Relaxed structures: MgAl2O4

A uniaxial stress strained MgAl2O4 along [001]. Positive strain is tensile. The atoms and the rest of the lattice relaxed, so that the only stress is the imposed one.

MgAl2O4 (Cmcm), relaxed in TM (VASP):
{"group": "Cmcm", "cell": {"a": 2.778, "b": 9.177, "c": 9.375}, "sites": [["Al", "8f", 0, 0.3657, 0.5731], ["Mg", "4c", 0, 0.1118, 0.75], ["O", "4a", 0, 0, 0], ["O", "4c", 0, 0.4517, 0.75], ["O", "8f", 0, 0.2706, 0.1105]]}

MgAl2O4 (Cmcm), -0.5% uniaxial strain along [001], relaxed in r2SCAN (our DFT code):
{"group": "Cmcm", "cell": {"a": 2.778, "b": 9.182, "c": 9.325}, "sites": [["Al", "8f", 0, 0.3654, 0.573], ["Mg", "4c", 0, 0.1109, 0.75], ["O", "4a", 0, 0, 0], ["O", "4c", 0, 0.4518, 0.75], ["O", "8f", 0, 0.2699, 0.1103]]}

MgAl2O4 (Cmcm), -0.5% uniaxial strain along [001], relaxed in PBEsol (our DFT code):
{"group": "Cmcm", "cell": {"a": 2.786, "b": 9.207, "c": 9.337}, "sites": [["Al", "8f", 0, 0.3654, 0.5729], ["Mg", "4c", 0, 0.1107, 0.75], ["O", "4a", 0, 0, 0], ["O", "4c", 0, 0.4517, 0.75], ["O", "8f", 0, 0.2704, 0.1105]]}

MgAl2O4 (Cmcm), -0.5% uniaxial strain along [001], relaxed in TM (VASP):
{"group": "Cmcm", "cell": {"a": 2.78, "b": 9.19, "c": 9.329}, "sites": [["Al", "8f", 0, 0.3656, 0.5729], ["Mg", "4c", 0, 0.1114, 0.75], ["O", "4a", 0, 0, 0], ["O", "4c", 0, 0.4518, 0.75], ["O", "8f", 0, 0.2706, 0.1107]]}

MgAl2O4 (Cmcm), +0.5% uniaxial strain along [001], relaxed in r2SCAN (our DFT code):
{"group": "Cmcm", "cell": {"a": 2.773, "b": 9.158, "c": 9.419}, "sites": [["Al", "8f", 0, 0.3657, 0.5733], ["Mg", "4c", 0, 0.1117, 0.75], ["O", "4a", 0, 0, 0], ["O", "4c", 0, 0.4518, 0.75], ["O", "8f", 0, 0.2698, 0.1099]]}

MgAl2O4 (Cmcm), +0.5% uniaxial strain along [001], relaxed in PBEsol (our DFT code):
{"group": "Cmcm", "cell": {"a": 2.782, "b": 9.182, "c": 9.43}, "sites": [["Al", "8f", 0, 0.3657, 0.5732], ["Mg", "4c", 0, 0.1114, 0.75], ["O", "4a", 0, 0, 0], ["O", "4c", 0, 0.4516, 0.75], ["O", "8f", 0, 0.2703, 0.1101]]}

MgAl2O4 (Cmcm), +0.5% uniaxial strain along [001], relaxed in TM (VASP):
{"group": "Cmcm", "cell": {"a": 2.776, "b": 9.164, "c": 9.422}, "sites": [["Al", "8f", 0, 0.3658, 0.5732], ["Mg", "4c", 0, 0.1122, 0.75], ["O", "4a", 0, 0, 0], ["O", "4c", 0, 0.4517, 0.75], ["O", "8f", 0, 0.2706, 0.1103]]}

MgAl2O4 (Cmcm), +1% uniaxial strain along [001], relaxed in r2SCAN (our DFT code):
{"group": "Cmcm", "cell": {"a": 2.771, "b": 9.146, "c": 9.466}, "sites": [["Al", "8f", 0, 0.3659, 0.5734], ["Mg", "4c", 0, 0.1121, 0.75], ["O", "4a", 0, 0, 0], ["O", "4c", 0, 0.4518, 0.75], ["O", "8f", 0, 0.2697, 0.1098]]}

MgAl2O4 (Cmcm), +1% uniaxial strain along [001], relaxed in PBEsol (our DFT code):
{"group": "Cmcm", "cell": {"a": 2.78, "b": 9.169, "c": 9.477}, "sites": [["Al", "8f", 0, 0.3658, 0.5733], ["Mg", "4c", 0, 0.1118, 0.75], ["O", "4a", 0, 0, 0], ["O", "4c", 0, 0.4516, 0.75], ["O", "8f", 0, 0.2702, 0.1099]]}

MgAl2O4 (Cmcm), +1% uniaxial strain along [001], relaxed in TM (VASP):
{"group": "Cmcm", "cell": {"a": 2.774, "b": 9.151, "c": 9.469}, "sites": [["Al", "8f", 0, 0.366, 0.5734], ["Mg", "4c", 0, 0.1125, 0.75], ["O", "4a", 0, 0, 0], ["O", "4c", 0, 0.4516, 0.75], ["O", "8f", 0, 0.2706, 0.1101]]}

MgAl2O4 (Cmcm), +1% uniaxial strain along [001], relaxed in r2SCAN+D3(BJ)-ATM (our DFT code):
{"group": "Cmcm", "cell": {"a": 2.765, "b": 9.124, "c": 9.443}, "sites": [["Al", "8f", 0, 0.3659, 0.5734], ["Mg", "4c", 0, 0.1123, 0.75], ["O", "4a", 0, 0, 0], ["O", "4c", 0, 0.4518, 0.75], ["O", "8f", 0, 0.2699, 0.1099]]}

MgAl2O4 (Cmcm), +1% uniaxial strain along [001], other dimensions held, relaxed in r2SCAN (our DFT code):
{"group": "Cmcm", "cell": {"a": 2.775, "b": 9.17, "c": 9.466}, "sites": [["Al", "8f", 0, 0.3658, 0.5734], ["Mg", "4c", 0, 0.1119, 0.75], ["O", "4a", 0, 0, 0], ["O", "4c", 0, 0.4518, 0.75], ["O", "8f", 0, 0.2696, 0.1097]]}

MgAl2O4 (Cmcm), +1% uniaxial strain along [001], other dimensions held, relaxed in PBEsol (our DFT code):
{"group": "Cmcm", "cell": {"a": 2.784, "b": 9.194, "c": 9.477}, "sites": [["Al", "8f", 0, 0.3657, 0.5733], ["Mg", "4c", 0, 0.1116, 0.75], ["O", "4a", 0, 0, 0], ["O", "4c", 0, 0.4516, 0.75], ["O", "8f", 0, 0.2701, 0.1099]]}

MgAl2O4 (Cmcm), +1% uniaxial strain along [001], other dimensions held, relaxed in TM (VASP):
{"group": "Cmcm", "cell": {"a": 2.778, "b": 9.177, "c": 9.469}, "sites": [["Al", "8f", 0, 0.3659, 0.5733], ["Mg", "4c", 0, 0.1123, 0.75], ["O", "4a", 0, 0, 0], ["O", "4c", 0, 0.4516, 0.75], ["O", "8f", 0, 0.2705, 0.1101]]}
